Relaxed structures: W6Ni7

Films of W6Ni7 with (10-11) faces were cut to different thicknesses. Each has the bulk's composition, and bare surfaces. The in-plane lattice was held at the bulk's, and all atoms relaxed.

W6Ni7 (R-3m), relaxed in r2SCAN+rVV10:
{"group": "R-3m", "cell": {"a": 4.707, "c": 25.573}, "sites": [["Ni", "3a", 0, 0, 0], ["Ni", "18h", 0.0018, 0.5009, 0.4098], ["W", "6c", 0, 0, 0.1686], ["W", "6c", 0, 0, 0.3471], ["W", "6c", 0, 0, 0.4518]]}

The (10-11) surface of W6Ni7 (R-3m), 4.0 Å film, relaxed in r2SCAN:
13
Lattice="4.7201 0 0 -2.3601 8.6558 0 0 0 16.6373" pbc="T T F"
Ni 2.36 2.464 6.746
W 0 4.025 6.806
W 0 1.39 7.377
W 2.36 4.842 7.561
Ni -1.166 7.063 7.772
Ni 1.166 7.063 7.772
Ni 2.36 0.644 8.319
Ni 1.194 2.881 8.865
Ni 3.527 2.881 8.865
W 0 5.102 9.076
W 2.36 8.553 9.261
W 2.36 5.919 9.831
Ni 0 7.48 9.891

The (10-11) surface of W6Ni7 (R-3m), 4.0 Å film, relaxed in PBEsol:
13
Lattice="4.7058 0 0 -2.3529 8.6263 0 0 0 16.6373" pbc="T T F"
Ni 2.353 2.453 6.743
W 0 4.003 6.813
W 0 1.368 7.367
W 2.353 4.82 7.566
Ni -1.165 7.046 7.781
Ni 1.165 7.046 7.781
Ni 2.353 0.642 8.319
Ni 1.188 2.864 8.856
Ni 3.518 2.864 8.856
W 0 5.09 9.071
W 2.353 8.542 9.271
W 2.353 5.907 9.825
Ni 0 7.457 9.894

The (10-11) surface of W6Ni7 (R-3m), 4.0 Å film, relaxed in r2SCAN+rVV10:
13
Lattice="4.707 0 0 -2.3535 8.6317 0 0 0 16.6373" pbc="T T F"
Ni 2.354 2.457 6.745
W 0 4.012 6.803
W 0 1.381 7.371
W 2.354 4.831 7.561
Ni -1.163 7.048 7.774
Ni 1.163 7.048 7.774
Ni 2.354 0.642 8.319
Ni 1.19 2.868 8.863
Ni 3.517 2.868 8.863
W 0 5.085 9.076
W 2.354 8.535 9.266
W 2.354 5.904 9.834
Ni 0 7.46 9.892

The (10-11) surface of W6Ni7 (R-3m), 8.0 Å film, relaxed in r2SCAN:
26
Lattice="4.7201 0 0 -2.3601 8.6558 0 0 0 20.6619" pbc="T T F"
Ni 2.36 2.577 6.614
W 0 3.536 6.718
W 0 0.899 7.253
W 2.36 4.806 7.698
Ni -1.206 7.143 7.866
Ni 1.206 7.143 7.866
Ni 2.36 0.595 8.112
Ni 1.189 2.657 8.757
Ni 3.531 2.657 8.757
W 0 4.963 8.993
W 0 0.511 9.745
Ni 0 7.588 9.873
W 2.36 6.518 10.046
W 2.36 4.069 10.616
Ni 0 2.999 10.789
W 2.36 1.421 10.917
W 0 5.625 11.669
Ni -1.189 7.931 11.905
Ni 1.189 7.931 11.905
Ni 0 1.337 12.55
Ni 1.206 3.444 12.796
Ni 3.515 3.444 12.796
W 2.36 5.782 12.964
W 2.36 1.033 13.409
W 0 7.052 13.944
Ni 2.36 8.011 14.048

The (10-11) surface of W6Ni7 (R-3m), 8.0 Å film, relaxed in PBEsol:
26
Lattice="4.7058 0 0 -2.3529 8.6263 0 0 0 20.6619" pbc="T T F"
Ni 2.353 2.558 6.628
W 0 3.544 6.737
W 0 0.9 7.265
W 2.353 4.79 7.707
Ni -1.202 7.119 7.863
Ni 1.202 7.119 7.863
Ni 2.353 0.595 8.13
Ni 1.184 2.653 8.764
Ni 3.522 2.653 8.764
W 0 4.958 9
W 0 0.509 9.752
Ni 0 7.559 9.871
W 2.353 6.492 10.039
W 2.353 4.06 10.622
Ni 0 2.993 10.79
W 2.353 1.417 10.91
W 0 5.594 11.662
Ni -1.184 7.899 11.897
Ni 1.184 7.899 11.897
Ni 0 1.33 12.532
Ni 1.202 3.433 12.799
Ni 3.504 3.433 12.799
W 2.353 5.761 12.954
W 2.353 1.026 13.397
W 0 7.007 13.925
Ni 2.353 7.994 14.034

The (10-11) surface of W6Ni7 (R-3m), 8.0 Å film, relaxed in r2SCAN+rVV10:
26
Lattice="4.707 0 0 -2.3535 8.6317 0 0 0 20.6619" pbc="T T F"
Ni 2.354 2.562 6.622
W 0 3.532 6.722
W 0 0.894 7.255
W 2.354 4.794 7.7
Ni -1.201 7.126 7.868
Ni 1.201 7.126 7.868
Ni 2.354 0.595 8.123
Ni 1.185 2.651 8.761
Ni 3.522 2.651 8.761
W 0 4.952 8.997
W 0 0.509 9.747
Ni 0 7.567 9.873
W 2.354 6.5 10.046
W 2.354 4.058 10.616
Ni 0 2.991 10.789
W 2.354 1.418 10.915
W 0 5.606 11.665
Ni -1.185 7.907 11.901
Ni 1.185 7.907 11.901
Ni 0 1.331 12.539
Ni 1.201 3.432 12.794
Ni 3.506 3.432 12.794
W 2.354 5.764 12.962
W 2.354 1.032 13.406
W 0 7.026 13.94
Ni 2.354 7.996 14.04

The (10-11) surface of W6Ni7 (R-3m), 12.1 Å film, relaxed in r2SCAN:
39
Lattice="4.7201 0 0 -2.3601 8.6558 0 0 0 24.6865" pbc="T T F"
Ni 2.36 2.559 6.598
W 0 3.494 6.703
W 0 0.859 7.255
W 2.36 4.808 7.673
Ni -1.206 7.143 7.88
Ni 1.206 7.143 7.88
Ni 2.36 0.589 8.13
Ni 1.188 2.638 8.729
Ni 3.532 2.638 8.729
W 0 4.974 8.946
W 0 0.51 9.764
Ni 0 7.578 9.898
W 2.36 6.53 10.078
W 2.36 4.093 10.554
Ni 0 3.021 10.721
W 2.36 1.436 10.968
W 0 5.555 11.644
Ni -1.174 7.885 11.934
Ni 1.174 7.885 11.934
Ni 0 1.288 12.343
Ni 1.186 3.346 12.752
Ni 3.534 3.346 12.752
W 2.36 5.677 13.042
W 2.36 1.139 13.718
Ni 2.36 8.211 13.966
W 0 7.139 14.133
W 0 4.702 14.609
Ni 2.36 3.654 14.789
W 0 2.066 14.923
W 2.36 6.258 15.74
Ni -1.172 8.593 15.957
Ni 1.172 8.593 15.957
Ni 2.36 1.987 16.557
Ni 1.154 4.089 16.806
Ni 3.566 4.089 16.806
W 0 6.424 17.013
W 0 1.717 17.432
W 2.36 7.737 17.983
Ni 2.36 0.017 18.088

The (10-11) surface of W6Ni7 (R-3m), 12.1 Å film, relaxed in PBEsol:
39
Lattice="4.7058 0 0 -2.3529 8.6263 0 0 0 24.6865" pbc="T T F"
Ni 2.353 2.541 6.615
W 0 3.514 6.73
W 0 0.863 7.269
W 2.353 4.79 7.687
Ni -1.203 7.118 7.885
Ni 1.203 7.118 7.885
Ni 2.353 0.588 8.149
Ni 1.184 2.633 8.74
Ni 3.522 2.633 8.74
W 0 4.967 8.962
W 0 0.506 9.772
Ni 0 7.551 9.903
W 2.353 6.505 10.081
W 2.353 4.08 10.563
Ni 0 3.014 10.727
W 2.353 1.429 10.972
W 0 5.534 11.647
Ni -1.169 7.858 11.932
Ni 1.169 7.858 11.932
Ni 0 1.284 12.343
Ni 1.184 3.336 12.754
Ni 3.522 3.336 12.754
W 2.353 5.66 13.04
W 2.353 1.139 13.715
Ni 2.353 8.18 13.96
W 0 7.113 14.124
W 0 4.689 14.606
Ni 2.353 3.642 14.784
W 0 2.061 14.915
W 2.353 6.226 15.724
Ni -1.169 8.561 15.947
Ni 1.169 8.561 15.947
Ni 2.353 1.979 16.538
Ni 1.15 4.076 16.802
Ni 3.556 4.076 16.802
W 0 6.403 16.999
W 0 1.704 17.417
W 2.353 7.68 17.956
Ni 2.353 0.026 18.071

The (10-11) surface of W6Ni7 (R-3m), 12.1 Å film, relaxed in r2SCAN+rVV10:
39
Lattice="4.707 0 0 -2.3535 8.6317 0 0 0 24.6865" pbc="T T F"
Ni 2.354 2.546 6.61
W 0 3.493 6.713
W 0 0.854 7.261
W 2.354 4.796 7.679
Ni -1.202 7.125 7.887
Ni 1.202 7.125 7.887
Ni 2.354 0.589 8.143
Ni 1.185 2.632 8.737
Ni 3.522 2.632 8.737
W 0 4.961 8.957
W 0 0.509 9.769
Ni 0 7.557 9.903
W 2.354 6.512 10.083
W 2.354 4.082 10.558
Ni 0 3.011 10.725
W 2.354 1.432 10.97
W 0 5.538 11.647
Ni -1.17 7.865 11.935
Ni 1.17 7.865 11.935
Ni 0 1.284 12.343
Ni 1.183 3.336 12.751
Ni 3.524 3.336 12.751
W 2.354 5.662 13.039
W 2.354 1.136 13.717
Ni 2.354 8.189 13.961
W 0 7.118 14.129
W 0 4.688 14.604
Ni 2.354 3.643 14.783
W 0 2.06 14.917
W 2.354 6.239 15.729
Ni -1.169 8.568 15.949
Ni 1.169 8.568 15.949
Ni 2.354 1.98 16.543
Ni 1.152 4.076 16.799
Ni 3.556 4.076 16.799
W 0 6.404 17.008
W 0 1.715 17.425
W 2.354 7.708 17.973
Ni 2.354 0.023 18.076
